Tetragonal HfTiS4 from first principles

This crystal was built from SnS2 (I-42d) by making a 1 + 1 superlattice of Sn and Ti (001) planes, then replacing Sn by Hf.

VASP relaxed the cell in PBEsol, with PBE PAW potentials (S, Ti_sv, Hf_pv), a 450 eV cutoff, Gaussian smearing of 0.02 eV. That geometry also served for G0W0@PBE (VASP). A copy was also relaxed with the machine-learned potential PET-MAD-S 1.6+D3(BJ).

Computing times, on virtual CPUs of a shared Intel Xeon server
Method | k-points | One run
PBEsol (VASP) | 6×6×6 | not given
GLLB-SC (GPAW) | 6×6×6 | 77 s on 2 CPUs
B3PW91 (PySCF) | 3×3×3 | not given
G0W0@PBE (VASP) | 3×3×3 | not given
PET-MAD-S 1.6+D3(BJ) | n/a | under 1 s on 1 CPU
One run is the wall time to compute the 6-atom cell from scratch, at fixed geometry with those k-points, plus any analysis of its bands, orbitals and charges, which differs between methods.

The G0W0@PBE gap is rough, as its k-mesh is coarse. The formation energy's elemental references include the S8 molecule.

The crystal is tetragonal (I-4). Its primitive cell in POSCAR format:
HfTiS4
1.0
-2.7699 -2.7699 -5.0888
2.7699 2.7699 -5.0888
2.7699 -2.7699 5.0888
S Ti Hf
4 1 1
Direct
0.1165 0.1347 0.5083
0.3917 0.8835 0.0181
0.6264 0.6083 0.4917
0.8653 0.3736 0.9819
0.75 0.25 0.5
0 0 0

Property | Method and value
Band gap (eV) | PBEsol gives 1.62, G0W0@PBE gives 3.01
Formation energy (eV/atom) | PBEsol gives −1.123, PET-MAD-S 1.6+D3(BJ) gives −1.390
Volume per atom (Å³) | PBEsol gives 26.03, PET-MAD-S 1.6+D3(BJ) gives 26.19
Mean static permittivity | PBEsol gives 9.1
Bulk modulus (GPa) | PBEsol gives 12, PET-MAD-S 1.6+D3(BJ) gives 16
Harmonic-mean electron mass (m_e) | PBEsol gives 1.231

In PBEsol the gap is indirect; the valence edge is mainly S p; the conduction edge is mainly Ti d and Hf d.

At 0 K, PBEsol finds no imaginary vibration at the zone centre.